Relaxed structures: HfAuN

In HfAuN, one Au atom in 8 was replaced by Cu or Ag. All runs used one cell of 24 atoms, in which the atoms and the lattice relaxed.

HfAuN (R-3m), relaxed in PBEsol (VASP):
{"group": "R-3m", "cell": {"a": 3.516, "c": 26.672}, "sites": [["Au", "6c", 0, 0, 0.1296], ["Hf", "6c", 0, 0, 0.2842], ["N", "6c", 0, 0, 0.3661]]}

HfAuN (R-3m), relaxed in PBEsol+SOC (our DFT code):
{"group": "R-3m", "cell": {"a": 3.517, "c": 26.637}, "sites": [["Au", "6c", 0, 0, 0.1304], ["Hf", "6c", 0, 0, 0.2839], ["N", "6c", 0, 0, 0.3663]]}

HfAuN (R-3m), relaxed in vdW-DF2 (VASP):
{"group": "R-3m", "cell": {"a": 3.627, "c": 28.304}, "sites": [["Au", "6c", 0, 0, 0.1256], ["Hf", "6c", 0, 0, 0.2858], ["N", "6c", 0, 0, 0.3653]]}

HfAuN (R-3m), relaxed in r2SCAN+SOC (our DFT code):
{"group": "R-3m", "cell": {"a": 3.539, "c": 26.921}, "sites": [["Au", "6c", 0, 0, 0.1298], ["Hf", "6c", 0, 0, 0.2843], ["N", "6c", 0, 0, 0.3661]]}

HfAuN (R-3m), relaxed in HSE06 (our DFT code):
{"group": "R-3m", "cell": {"a": 3.539, "c": 27.301}, "sites": [["Au", "6c", 0, 0, 0.129], ["Hf", "6c", 0, 0, 0.2851], ["N", "6c", 0, 0, 0.3656]]}

Cu substituting for Au in HfAuN (R-3m), 1 in 8, relaxed in r2SCAN (our DFT code):
{"group": "R3m", "cell": {"a": 7.079, "c": 26.804}, "sites": [["Au", "3a", 0, 0, 0.1293], ["Au", "9b", 0.1681, 0.3362, 0.2037], ["Au", "9b", 0.175, 0.35, 0.4645], ["Cu", "3a", 0, 0, 0.8666], ["Hf", "3a", 0, 0, 0.284], ["Hf", "3a", 0, 0, 0.7153], ["Hf", "9b", 0.0008, 0.5004, 0.7161], ["Hf", "9b", 0.1669, 0.3337, 0.6174], ["N", "3a", 0, 0, 0.3672], ["N", "3a", 0, 0, 0.6335], ["N", "9b", 0.1667, 0.3335, 0.967], ["N", "9b", 0.1669, 0.3338, 0.6993]]}

Cu substituting for Au in HfAuN (R-3m), 1 in 8, relaxed in PBEsol (VASP):
{"group": "R3m", "cell": {"a": 7.027, "c": 26.451}, "sites": [["Au", "3a", 0, 0, 0.1303], ["Au", "9b", 0.17, 0.34, 0.2028], ["Au", "9b", 0.1781, 0.3561, 0.4649], ["Cu", "3a", 0, 0, 0.8681], ["Hf", "3a", 0, 0, 0.2834], ["Hf", "3a", 0, 0, 0.7152], ["Hf", "9b", 0.0007, 0.5004, 0.7165], ["Hf", "9b", 0.1668, 0.3336, 0.6172], ["N", "3a", 0, 0, 0.3673], ["N", "3a", 0, 0, 0.6333], ["N", "9b", 0.1669, 0.3338, 0.9669], ["N", "9b", 0.1671, 0.3343, 0.6993]]}

Cu substituting for Au in HfAuN (R-3m), 1 in 8, relaxed in PBEsol+SOC (our DFT code):
{"group": "R3m", "cell": {"a": 7.029, "c": 26.401}, "sites": [["Au", "3a", 0, 0, 0.1317], ["Au", "9b", 0.1729, 0.3459, 0.2015], ["Au", "9b", 0.1821, 0.3642, 0.4657], ["Cu", "3a", 0, 0, 0.8694], ["Hf", "3a", 0, 0, 0.2826], ["Hf", "3a", 0, 0, 0.7149], ["Hf", "9b", 0.0008, 0.5004, 0.717], ["Hf", "9b", 0.1669, 0.3338, 0.6169], ["N", "3a", 0, 0, 0.3678], ["N", "3a", 0, 0, 0.633], ["N", "9b", 0.1673, 0.3346, 0.9666], ["N", "9b", 0.1674, 0.3348, 0.6994]]}

Cu substituting for Au in HfAuN (R-3m), 1 in 8, relaxed in vdW-DF2 (VASP):
{"group": "R3m", "cell": {"a": 7.244, "c": 28.055}, "sites": [["Au", "3a", 0, 0, 0.126], ["Au", "9b", 0.1672, 0.3344, 0.207], ["Au", "9b", 0.1718, 0.3435, 0.4609], ["Cu", "3a", 0, 0, 0.8712], ["Hf", "3a", 0, 0, 0.2854], ["Hf", "3a", 0, 0, 0.7143], ["Hf", "9b", 0.0004, 0.5002, 0.7147], ["Hf", "9b", 0.167, 0.3339, 0.6187], ["N", "3a", 0, 0, 0.3661], ["N", "3a", 0, 0, 0.6343], ["N", "9b", 0.0001, 0.5001, 0.6343], ["N", "9b", 0.1669, 0.3337, 0.6987]]}

Cu substituting for Au in HfAuN (R-3m), 1 in 8, relaxed in r2SCAN+SOC (our DFT code):
{"group": "R3m", "cell": {"a": 7.071, "c": 26.711}, "sites": [["Au", "3a", 0, 0, 0.1302], ["Au", "9b", 0.1693, 0.3386, 0.2029], ["Au", "9b", 0.1762, 0.3524, 0.465], ["Cu", "3a", 0, 0, 0.8667], ["Hf", "3a", 0, 0, 0.2836], ["Hf", "3a", 0, 0, 0.7154], ["Hf", "9b", 0.0008, 0.5004, 0.7163], ["Hf", "9b", 0.1668, 0.3335, 0.6173], ["N", "3a", 0, 0, 0.3673], ["N", "3a", 0, 0, 0.6335], ["N", "9b", 0.1668, 0.3336, 0.9668], ["N", "9b", 0.167, 0.334, 0.6994]]}

Cu substituting for Au in HfAuN (R-3m), 1 in 8, relaxed in HSE06 (our DFT code):
{"group": "R3m", "cell": {"a": 7.072, "c": 27.119}, "sites": [["Au", "3a", 0, 0, 0.8705], ["Au", "9b", 0.005, 0.5025, 0.1296], ["Au", "9b", 0.0157, 0.5078, 0.8694], ["Cu", "3a", 0, 0, 0.133], ["Hf", "3a", 0, 0, 0.2851], ["Hf", "3a", 0, 0, 0.7154], ["Hf", "9b", 0.1668, 0.3336, 0.0483], ["Hf", "9b", 0.167, 0.334, 0.6179], ["N", "3a", 0, 0, 0.3658], ["N", "3a", 0, 0, 0.6336], ["N", "9b", 0, 0.5, 0.366], ["N", "9b", 0.0006, 0.5003, 0.6344]]}

Ag substituting for Au in HfAuN (R-3m), 1 in 8, relaxed in r2SCAN (our DFT code):
{"group": "R3m", "cell": {"a": 7.078, "c": 27.137}, "sites": [["Ag", "3a", 0, 0, 0.1349], ["Au", "3a", 0, 0, 0.8708], ["Au", "9b", 0.1667, 0.3335, 0.4616], ["Au", "9b", 0.1728, 0.3456, 0.2045], ["Hf", "3a", 0, 0, 0.2835], ["Hf", "3a", 0, 0, 0.7154], ["Hf", "9b", 0.0001, 0.5001, 0.2846], ["Hf", "9b", 0.1674, 0.3349, 0.0481], ["N", "3a", 0, 0, 0.3649], ["N", "3a", 0, 0, 0.6347], ["N", "9b", 0.1669, 0.3339, 0.967], ["N", "9b", 0.1674, 0.3347, 0.6994]]}

Ag substituting for Au in HfAuN (R-3m), 1 in 8, relaxed in PBEsol (VASP):
{"group": "R3m", "cell": {"a": 7.027, "c": 26.756}, "sites": [["Ag", "3a", 0, 0, 0.1357], ["Au", "3a", 0, 0, 0.8704], ["Au", "9b", 0.1679, 0.3358, 0.4621], ["Au", "9b", 0.1746, 0.3493, 0.2038], ["Hf", "3a", 0, 0, 0.2829], ["Hf", "3a", 0, 0, 0.7157], ["Hf", "9b", 0, 0.5, 0.2844], ["Hf", "9b", 0.1678, 0.3355, 0.0484], ["N", "3a", 0, 0, 0.3649], ["N", "3a", 0, 0, 0.6348], ["N", "9b", 0.1671, 0.3342, 0.9668], ["N", "9b", 0.1676, 0.3353, 0.6996]]}

Ag substituting for Au in HfAuN (R-3m), 1 in 8, relaxed in PBEsol+SOC (our DFT code):
{"group": "R3m", "cell": {"a": 7.028, "c": 26.74}, "sites": [["Ag", "3a", 0, 0, 0.8633], ["Au", "3a", 0, 0, 0.1301], ["Au", "9b", 0.0046, 0.5023, 0.8706], ["Au", "9b", 0.02, 0.51, 0.1303], ["Hf", "3a", 0, 0, 0.2841], ["Hf", "3a", 0, 0, 0.7177], ["Hf", "9b", 0.0025, 0.5013, 0.2847], ["Hf", "9b", 0.1667, 0.3334, 0.0491], ["N", "3a", 0, 0, 0.3652], ["N", "3a", 0, 0, 0.6351], ["N", "9b", 0.0012, 0.5006, 0.3667], ["N", "9b", 0.0024, 0.5012, 0.6335]]}

Ag substituting for Au in HfAuN (R-3m), 1 in 8, relaxed in vdW-DF2 (VASP):
{"group": "R3m", "cell": {"a": 7.247, "c": 28.394}, "sites": [["Ag", "3a", 0, 0, 0.131], ["Au", "3a", 0, 0, 0.8742], ["Au", "9b", 0.0014, 0.5007, 0.125], ["Au", "9b", 0.1693, 0.3387, 0.2078], ["Hf", "3a", 0, 0, 0.2853], ["Hf", "3a", 0, 0, 0.714], ["Hf", "9b", 0.0001, 0.5001, 0.2858], ["Hf", "9b", 0.1671, 0.3342, 0.0469], ["N", "3a", 0, 0, 0.3645], ["N", "3a", 0, 0, 0.6352], ["N", "9b", 0.1667, 0.3334, 0.9678], ["N", "9b", 0.1672, 0.3344, 0.6987]]}

Ag substituting for Au in HfAuN (R-3m), 1 in 8, relaxed in r2SCAN+SOC (our DFT code):
{"group": "R3m", "cell": {"a": 7.07, "c": 27.044}, "sites": [["Ag", "3a", 0, 0, 0.8644], ["Au", "3a", 0, 0, 0.1299], ["Au", "9b", 0.0009, 0.5004, 0.8711], ["Au", "9b", 0.0149, 0.5074, 0.1294], ["Hf", "3a", 0, 0, 0.2844], ["Hf", "3a", 0, 0, 0.7169], ["Hf", "9b", 0.0019, 0.501, 0.2851], ["Hf", "9b", 0.1668, 0.3336, 0.0489], ["N", "3a", 0, 0, 0.3652], ["N", "3a", 0, 0, 0.6351], ["N", "9b", 0.0006, 0.5003, 0.3665], ["N", "9b", 0.0018, 0.5009, 0.6337]]}

Ag substituting for Au in HfAuN (R-3m), 1 in 8, relaxed in HSE06 (our DFT code):
{"group": "R3m", "cell": {"a": 7.074, "c": 27.418}, "sites": [["Ag", "3a", 0, 0, 0.8644], ["Au", "3a", 0, 0, 0.129], ["Au", "9b", 0.0011, 0.5005, 0.8719], ["Au", "9b", 0.017, 0.5085, 0.1287], ["Hf", "3a", 0, 0, 0.2852], ["Hf", "3a", 0, 0, 0.7161], ["Hf", "9b", 0.0018, 0.5009, 0.286], ["Hf", "9b", 0.1668, 0.3337, 0.0481], ["N", "3a", 0, 0, 0.3647], ["N", "3a", 0, 0, 0.6355], ["N", "9b", 0.0008, 0.5004, 0.366], ["N", "9b", 0.0017, 0.5009, 0.6343]]}
